Cd3MgZn2Se5Te (Cm)

This crystal was derived from Cd3Zn3Se5Te (Cm; itself made from CdZnSe2 by substitution) by replacing 33.3% of the Zn by Mg in an ordered pattern.

HSE06: hybrid DFT (VASP), gave the structure
r2SCAN: meta-GGA DFT (VASP), relaxed for itself

Computing times, on virtual CPUs of a shared Intel Xeon server
Method | k-points | One run
HSE06 (VASP) | 3×3×3 | 7.1 min on 16 CPUs
r2SCAN (VASP) | 6×6×6 | 3.8 min on 16 CPUs
MS0 (VASP) | 6×6×6 | 6.7 min on 8 CPUs
One run is the wall time to compute the 12-atom cell from scratch, at fixed geometry with those k-points, plus any analysis of its bands, orbitals and charges, which differs between methods. Semilocal runs correct the energies, forces and stresses of HSE06 (VASP) for a coarse k-mesh, and a single run's time leaves them out.

Spin-orbit coupling is left out of the properties listed below, though the crystal holds Te. The HSE06 k-mesh is coarse, which can put its gap about 0.1 eV off.

data_Cd3MgZn2Se5Te
_symmetry_space_group_name_H-M 'Cm'
_symmetry_Int_Tables_number 8
_cell_length_a 14.165
_cell_length_b 4.269
_cell_length_c 12.069
_cell_angle_alpha 90
_cell_angle_beta 115.26
_cell_angle_gamma 90
loop_
_atom_site_label
_atom_site_fract_x
_atom_site_fract_y
_atom_site_fract_z
Mg1 0.3354 0 0.1665
Zn1 0.9981 0 0.4906
Zn2 0.6705 0 0.8414
Se1 0.8397 0 0.2912
Se2 0.499 0 0.1253
Se3 0.1579 0 0.4562
Se4 0.1726 0 0.9552
Se5 0.8253 0 0.7984
Cd1 0.6701 0 0.3337
Cd2 0.3239 0 0.6688
Cd3 0.0038 0 0.9987
Te1 0.5036 0 0.6241

At 0 K, the machine-learned potential PET-MAD-S 1.6+D3(BJ) finds no imaginary vibration in a supercell of 24 atoms. Its HSE06 energy of mixing from Cd3Zn3Se5Te and Cd3Mg3Se5Te in the Cm structure is −8 meV/atom.

Band gap (eV): HSE06 gives 1.86, r2SCAN gives 1.42
Formation energy (eV/atom): HSE06 gives −0.853, r2SCAN gives −0.848
Volume per atom (Å³): HSE06 gives 27.50, r2SCAN gives 27.29

In HSE06 the gap is direct; the valence edge is mainly Te p and Se p; the conduction edge is mainly Se s and Cd s. PBEsol in the program VASP disagrees on the band gap, giving 0.85 eV.